Orthorhombic TiCoCuAl from first principles

The starting structure is that of TiAl (P4/mmm), with half of the Ti replaced by Co and half of the Al replaced by Cu in one ordered arrangement.

r2SCAN: meta-GGA DFT (VASP), gave the structure
PBEsol: plane-wave DFT (GPAW), relaxed for itself
SevenNet-l3i5: machine-learned potential, relaxed for itself
LDA: plane-wave DFT (VASP), at the r2SCAN geometry

Computing times, on virtual CPUs of a shared Intel Xeon server
Method | k-points | One run
r2SCAN (VASP) | 15×10×8 | not given
r2SCAN (GPAW) | 15×10×8 | 1.7 min on 8 CPUs
PBEsol (GPAW) | 15×10×8 | 56 s on 8 CPUs
LDA (VASP) | 15×10×8 | not given
r2SCAN (VASP, second run) | 15×10×8 | not given
SevenNet-l3i5 | n/a | under 1 s on 1 CPU
One run is the wall time to compute the 4-atom cell from scratch, at fixed geometry with those k-points, plus any analysis of its bands, orbitals and charges, which differs between methods.

The properties listed below are for a state with no moment on Co. The Fermi velocity is from interpolated bands, which at times puts it 10 to 20% too low. The density of states is a broadened average over interpolated bands, and can be 20% or more from the value at the Fermi level itself.

data_TiCoCuAl
_symmetry_space_group_name_H-M 'Pmm2'
_symmetry_Int_Tables_number 25
_cell_length_a 2.655
_cell_length_b 3.859
_cell_length_c 5.06
_cell_angle_alpha 90
_cell_angle_beta 90
_cell_angle_gamma 90
loop_
_atom_site_label
_atom_site_fract_x
_atom_site_fract_y
_atom_site_fract_z
Al1 0 0 0.46
Ti1 0.5 0.5 0.7655
Co1 0.5 0.5 0.2793
Cu1 0 0 0.9952

At 0 K, SevenNet-l3i5 finds almost no stiffness against one strain.

Property | r2SCAN | PBEsol | SevenNet-l3i5 | LDA
Formation energy (eV/atom) | −0.160 | −0.219 | −0.226 | n/a
Volume per atom (Å³) | 12.96 | 12.83 | 13.19 | n/a
Density of states at E_F (states/eV per atom) | 0.71 | 0.75 | n/a | 0.77
Mean Fermi velocity (10⁵ m/s) | 3.3 | 3.1 | n/a | 3.1

It has no band gap in r2SCAN, and the states at the Fermi level are mainly Co d and Ti d. The force field EAM disagrees on the volume per atom, giving 14.27 Å³.